Relaxed structures: Mo3Co3Al2

In Mo3Co3Al2, one Al atom in 8 was replaced by Zn, In or Sn. All runs used one cell of 32 atoms, in which the atoms and the lattice relaxed.

Zn substituting for Al in Mo3Co3Al2 (R32), 1 in 8, relaxed in r2SCAN:
{"group": "R3", "cell": {"a": 13.9, "c": 7.576}, "sites": [["Al", "3a", 0, 0, 0.2014], ["Al", "9b", 0.1666, 0.3339, 0.5324], ["Al", "9b", 0.1668, 0.3343, 0.1318], ["Co", "9b", 0.0013, 0.8508, 0.0022], ["Co", "9b", 0.0179, 0.334, 0.3319], ["Co", "9b", 0.0196, 0.8347, 0.3333], ["Co", "9b", 0.1645, 0.6838, 0.332], ["Mo", "9b", 0.0488, 0.7145, 0.8335], ["Mo", "9b", 0.05, 0.2157, 0.8327], ["Mo", "9b", 0.1178, 0.0005, 0.5029], ["Mo", "9b", 0.167, 0.4525, 0.8329], ["Zn", "3a", 0, 0, 0.8017]]}

Zn substituting for Al in Mo3Co3Al2 (R32), 1 in 8, relaxed in PBEsol:
{"group": "R3", "cell": {"a": 13.859, "c": 7.54}, "sites": [["Al", "3a", 0, 0, 0.1997], ["Al", "9b", 0.1664, 0.3334, 0.5329], ["Al", "9b", 0.1667, 0.334, 0.1321], ["Co", "9b", 0.0005, 0.8497, 0.0011], ["Co", "9b", 0.017, 0.3341, 0.3326], ["Co", "9b", 0.0185, 0.8346, 0.3329], ["Co", "9b", 0.165, 0.6834, 0.3323], ["Mo", "9b", 0.0486, 0.7145, 0.8336], ["Mo", "9b", 0.049, 0.2145, 0.8332], ["Mo", "9b", 0.1179, 0.0005, 0.5023], ["Mo", "9b", 0.1668, 0.452, 0.8333], ["Zn", "3a", 0, 0, 0.8009]]}

Zn substituting for Al in Mo3Co3Al2 (R32), 1 in 8, relaxed in HSE06:
{"group": "R3", "cell": {"a": 13.818, "c": 7.572}, "sites": [["Al", "3a", 0, 0, 0.2037], ["Al", "9b", 0.1673, 0.3362, 0.5281], ["Al", "9b", 0.1674, 0.3364, 0.1323], ["Co", "9b", 0.005, 0.8506, 0.0083], ["Co", "9b", 0.0178, 0.3353, 0.3258], ["Co", "9b", 0.0205, 0.8351, 0.3352], ["Co", "9b", 0.1615, 0.6815, 0.3309], ["Mo", "9b", 0.0496, 0.7137, 0.8343], ["Mo", "9b", 0.0552, 0.2213, 0.8311], ["Mo", "9b", 0.1172, 0.0005, 0.5062], ["Mo", "9b", 0.1677, 0.455, 0.8304], ["Zn", "3a", 0, 0, 0.8083]]}

In substituting for Al in Mo3Co3Al2 (R32), 1 in 8, relaxed in r2SCAN:
{"group": "R3", "cell": {"a": 13.985, "c": 7.606}, "sites": [["Al", "3a", 0, 0, 0.212], ["Al", "9b", 0.1669, 0.3367, 0.132], ["Al", "9b", 0.1686, 0.3386, 0.5285], ["Co", "9b", 0.0022, 0.3523, 0.9969], ["Co", "9b", 0.0082, 0.8489, 0.0104], ["Co", "9b", 0.0199, 0.8342, 0.3358], ["Co", "9b", 0.1584, 0.6804, 0.3261], ["In", "3a", 0, 0, 0.8158], ["Mo", "9b", 0.0484, 0.7124, 0.8334], ["Mo", "9b", 0.0582, 0.2281, 0.8294], ["Mo", "9b", 0.1198, 0, 0.5031], ["Mo", "9b", 0.1699, 0.4579, 0.8284]]}

In substituting for Al in Mo3Co3Al2 (R32), 1 in 8, relaxed in PBEsol:
{"group": "R3", "cell": {"a": 13.937, "c": 7.57}, "sites": [["Al", "3a", 0, 0, 0.211], ["Al", "9b", 0.1669, 0.3363, 0.1323], ["Al", "9b", 0.1686, 0.3384, 0.5293], ["Co", "9b", 0.0023, 0.3517, 0.9977], ["Co", "9b", 0.0077, 0.8487, 0.0094], ["Co", "9b", 0.0188, 0.8344, 0.3352], ["Co", "9b", 0.1589, 0.6801, 0.3263], ["In", "3a", 0, 0, 0.8141], ["Mo", "9b", 0, 0.1199, 0.5027], ["Mo", "9b", 0.0483, 0.7125, 0.8336], ["Mo", "9b", 0.0573, 0.2269, 0.8298], ["Mo", "9b", 0.1695, 0.4575, 0.8289]]}

In substituting for Al in Mo3Co3Al2 (R32), 1 in 8, relaxed in HSE06:
{"group": "R3", "cell": {"a": 13.886, "c": 7.611}, "sites": [["Al", "3a", 0, 0, 0.2127], ["Al", "9b", 0.1671, 0.3388, 0.1326], ["Al", "9b", 0.1682, 0.3396, 0.5243], ["Co", "9b", 0.0099, 0.8478, 0.014], ["Co", "9b", 0.0168, 0.3342, 0.3228], ["Co", "9b", 0.0209, 0.8342, 0.338], ["Co", "9b", 0.1565, 0.6791, 0.328], ["In", "3a", 0, 0, 0.8216], ["Mo", "9b", 0.0002, 0.1182, 0.5052], ["Mo", "9b", 0.0483, 0.7107, 0.8353], ["Mo", "9b", 0.063, 0.2321, 0.8288], ["Mo", "9b", 0.1705, 0.4589, 0.8263]]}

Sn substituting for Al in Mo3Co3Al2 (R32), 1 in 8, relaxed in r2SCAN:
{"group": "R3", "cell": {"a": 13.982, "c": 7.61}, "sites": [["Al", "3a", 0, 0, 0.2116], ["Al", "9b", 0.1665, 0.3352, 0.1329], ["Al", "9b", 0.1685, 0.3376, 0.5299], ["Co", "9b", 0.0024, 0.3527, 0.999], ["Co", "9b", 0.0065, 0.8506, 0.0076], ["Co", "9b", 0.0196, 0.8338, 0.335], ["Co", "9b", 0.1586, 0.6814, 0.326], ["Mo", "9b", 0.0493, 0.7135, 0.8334], ["Mo", "9b", 0.0564, 0.2265, 0.8302], ["Mo", "9b", 0.1199, 0.0001, 0.5014], ["Mo", "9b", 0.1692, 0.456, 0.8306], ["Sn", "3a", 0, 0, 0.8105]]}

Sn substituting for Al in Mo3Co3Al2 (R32), 1 in 8, relaxed in PBEsol:
{"group": "R3", "cell": {"a": 13.937, "c": 7.574}, "sites": [["Al", "3a", 0, 0, 0.2111], ["Al", "9b", 0.1665, 0.335, 0.1331], ["Al", "9b", 0.1686, 0.3375, 0.5302], ["Co", "9b", 0.0025, 0.352, 0.9995], ["Co", "9b", 0.006, 0.8501, 0.0069], ["Co", "9b", 0.0184, 0.8341, 0.3346], ["Co", "9b", 0.1589, 0.6808, 0.326], ["Mo", "9b", 0.0492, 0.7136, 0.8336], ["Mo", "9b", 0.0558, 0.2257, 0.8306], ["Mo", "9b", 0.1201, 0, 0.5012], ["Mo", "9b", 0.1688, 0.4558, 0.8309], ["Sn", "3a", 0, 0, 0.8093]]}

Sn substituting for Al in Mo3Co3Al2 (R32), 1 in 8, relaxed in HSE06:
{"group": "R3", "cell": {"a": 13.885, "c": 7.602}, "sites": [["Al", "3a", 0, 0, 0.2104], ["Al", "9b", 0.1665, 0.3366, 0.1343], ["Al", "9b", 0.1684, 0.3379, 0.527], ["Co", "9b", 0.0011, 0.3509, 0.9954], ["Co", "9b", 0.0082, 0.8502, 0.0096], ["Co", "9b", 0.0207, 0.8336, 0.3362], ["Co", "9b", 0.1582, 0.6807, 0.3277], ["Mo", "9b", 0, 0.1185, 0.5017], ["Mo", "9b", 0.0498, 0.713, 0.8345], ["Mo", "9b", 0.0597, 0.2297, 0.8293], ["Mo", "9b", 0.17, 0.457, 0.8292], ["Sn", "3a", 0, 0, 0.815]]}
